Trigonal Ru6Pt from first principles

The starting structure is that of Ru (P6_3/mmc), with 1/7 of the Ru replaced by Pt in one ordered arrangement.

We optimised the atoms and lattice with plane-wave r2SCAN, keeping the symmetry. For comparison we relaxed it with PBEsol, the machine-learned potential PET-OMAD-S and the hybrid HSE06.

Computing times, on virtual CPUs of a shared AMD EPYC server
Method | k-points | One run
r2SCAN | 12×12×1 | 59 s on 1 CPU
PBEsol | 12×12×1 | 31 s on 1 CPU
r2SCAN (second run) | 12×12×1 | 42 s on 1 CPU
HSE06 | 11×11×1 | 47 s on 6 CPUs
PET-OMAD-S | n/a | under 1 s on 1 CPU
One run is the wall time to compute the 14-atom cell from scratch, at fixed geometry with those k-points, plus any analysis of its bands, orbitals and charges, which differs between methods.

HSE06 tends to make a metal's bands too wide and its moments too large, so a GGA is often nearer to measurement. The density of states is a broadened average over interpolated bands, and can be 20% or more from the value at the Fermi level itself. The k-mesh alone can make changes of about 3% in the density of states, so its trend here is hardly resolved.

The crystal is trigonal (P-3m1). Its primitive cell in extended XYZ format, in Å:
14
Lattice="2.7114 0 0 -1.3557 2.3481 0 0 0 30.2625" pbc="T T T"
Ru 1.356 0.783 22.856
Ru 0 1.565 24.93
Ru 1.356 0.783 27.06
Ru 0 1.565 29.202
Ru 1.356 0.783 1.06
Ru 0 1.565 3.202
Ru 1.356 0.783 5.333
Ru 0 1.565 7.406
Ru 0 1.565 11.986
Ru 1.356 0.783 14.067
Ru 0 1.565 16.195
Ru 1.356 0.783 18.277
Pt 0 1.565 20.565
Pt 1.356 0.783 9.697

Formation energy (eV/atom): r2SCAN gives 0.009, PBEsol gives 0.008, PET-OMAD-S gives 0.017, HSE06 gives 0.007
Bulk modulus (GPa): PBEsol gives 336, PET-OMAD-S gives 311, HSE06 gives 347
Density of states within 0.4 eV of E_F (states/eV per atom): r2SCAN gives 0.87, PBEsol gives 0.88, HSE06 gives 0.68
Shear modulus (GPa): PBEsol gives 178, PET-OMAD-S gives 161, HSE06 gives 167

The tight-binding model GFN1-xTB disagrees on the shear modulus, giving 68 GPa.

At 0 K, PBEsol finds no imaginary vibration at the zone centre.